Relaxed structures: LiNiP2O7

One point defect at a time was put into LiNiP2O7: O vacancy (site 2 of 4); O vacancy (site 3 of 4); P vacancy. The perfect cell has 33 atoms. Its lattice was held, and the atoms relaxed.

A neutral O vacancy (site 3 of 4) in LiNiP2O7 (C2), 33-atom cell, spin-polarized, relaxed in r2SCAN:
32
Lattice="2.6787 0 -6.251 -5.322 -3.9479 -3.2393 -5.322 3.9479 -3.2393" pbc="T T T"
O -6.63 1.118 -11.037
O -5.923 -1.504 -10.382
O -4.697 1.479 -9.568
Li -6.925 -0.043 -9.457
Li -2.905 -0.019 -9.455
Ni -2.643 -2.917 -9.339
O -3.745 -1.506 -8.689
O -3.387 3.427 -8.574
P -4.033 2.126 -8.246
O -3.054 1.047 -7.84
P -4.871 -1.598 -7.703
O -5.569 -0.248 -7.725
P -0.225 -1.809 -7.534
O -5.185 2.365 -7.246
O -0.702 -0.47 -7.117
Ni -6.277 0.982 -6.556
Ni -1.609 1.028 -6.386
O -4.183 -1.829 -6.28
O -7.213 -0.404 -5.755
O -2.869 2.409 -5.424
P -7.593 -1.757 -5.225
O -2.793 -0.05 -5.116
P -3.368 -1.551 -4.991
O -6.488 -2.741 -4.925
O -2.268 -2.552 -4.946
O -5.007 1.093 -4.764
O -0.474 1.173 -4.611
P -3.549 1.356 -4.621
O -4.306 -1.443 -3.838
Li -0.768 -0.088 -3.123
O -3.182 1.413 -3.116
O -1.872 -1.602 -2.418

A neutral O vacancy (site 3 of 4) in LiNiP2O7 (C2), 33-atom cell, spin-polarized, relaxed in PBEsol:
32
Lattice="2.7709 0 -6.2447 -5.2345 -3.9691 -3.12 -5.2345 3.9691 -3.12" pbc="T T T"
O -6.362 1.085 -10.875
O -5.707 -1.534 -10.178
Li -2.823 0.029 -9.411
O -4.452 1.527 -9.435
Li -6.765 -0.052 -9.305
Ni -2.485 -2.91 -9.188
O -3.545 -1.485 -8.515
O -3.181 3.49 -8.335
P -3.853 2.171 -8.079
O -2.886 1.049 -7.712
P -4.736 -1.591 -7.587
O -5.46 -0.25 -7.632
P -0.086 -1.795 -7.516
O -0.624 -0.474 -7.092
O -5.045 2.387 -7.119
Ni -6.131 0.986 -6.407
Ni -1.485 1.019 -6.313
O -4.154 -1.829 -6.12
O -6.91 -0.453 -5.452
O -2.723 2.402 -5.367
P -7.417 -1.794 -4.994
O -2.678 -0.068 -5.015
O -2.233 -2.608 -4.844
P -3.302 -1.558 -4.847
O -6.361 -2.85 -4.675
O -4.891 1.133 -4.671
O -0.383 1.15 -4.621
P -3.419 1.358 -4.549
O -4.245 -1.408 -3.69
Li -0.685 -0.1 -3.084
O -3.063 1.433 -3.038
O -1.821 -1.585 -2.406

A neutral P vacancy in LiNiP2O7 (C2), 33-atom cell, spin-polarized, relaxed in r2SCAN:
32
Lattice="2.6787 0 -6.251 -5.322 -3.9479 -3.2393 -5.322 3.9479 -3.2393" pbc="T T T"
Li -7.607 0.024 -9.882
O -5.144 1.872 -9.455
O -4.804 -1.989 -8.487
O -3.421 3.489 -8.471
P -4.196 2.233 -8.24
O -3.331 0.979 -8.058
O -1.388 -2.792 -7.914
O -7.385 1.116 -7.876
O -1.046 -0.323 -7.656
P -0.389 -1.702 -7.639
O -0.918 2.311 -7.3
O -5.151 2.492 -7.069
O -5.222 -0.13 -6.956
Ni -1.907 0.874 -6.555
O -3.762 -2.473 -6.291
Ni -6.191 1.047 -6.316
O -2.774 2.273 -5.7
O -2.492 -0.417 -5.355
O -7.122 -0.312 -5.272
P -7.655 -1.716 -5.163
P -3.139 -1.794 -5.09
O -0.331 1.137 -5.007
O -6.62 -2.743 -4.753
O -4.863 1.128 -4.672
P -3.782 2.178 -4.544
O -4.351 3.55 -4.358
O -4.196 -1.534 -3.989
Ni -5.222 -3.013 -3.262
O -2.869 1.685 -3.332
Li -4.862 0.019 -3.138
Li -0.023 0.255 -2.754
O -1.861 -1.556 -2.314

A neutral P vacancy in LiNiP2O7 (C2), 33-atom cell, spin-polarized, relaxed in PBEsol:
32
Lattice="2.7709 0 -6.2447 -5.2345 -3.9691 -3.12 -5.2345 3.9691 -3.12" pbc="T T T"
O -6.433 1.131 -11.005
Li -7.339 0.041 -9.642
O -5.007 1.952 -9.286
O -3.239 3.579 -8.341
O -4.876 -2.003 -8.225
P -4.018 2.306 -8.092
O -3.154 1.039 -7.957
O -0.989 -0.32 -7.658
P -0.246 -1.661 -7.631
O -7.195 1.099 -7.637
O -0.782 2.323 -7.244
O -5.055 -0.1 -6.857
O -4.967 2.556 -6.912
Ni -1.765 0.888 -6.473
O -3.633 -2.562 -6.194
Ni -6.002 1.057 -6.134
O -2.621 2.314 -5.618
O -2.442 -0.434 -5.269
O -0.378 0.996 -5.077
P -3.037 -1.83 -5.005
P -7.459 -1.721 -4.906
O -6.846 -0.335 -4.909
O -4.683 1.131 -4.553
O -6.488 -2.835 -4.488
P -3.612 2.205 -4.439
O -4.226 3.571 -4.24
O -4.138 -1.587 -3.893
O -2.632 1.755 -3.256
Ni -5.086 -3.04 -3.143
Li -5.052 -0.031 -3.142
Li -0.017 0.217 -2.732
O -1.777 -1.529 -2.261
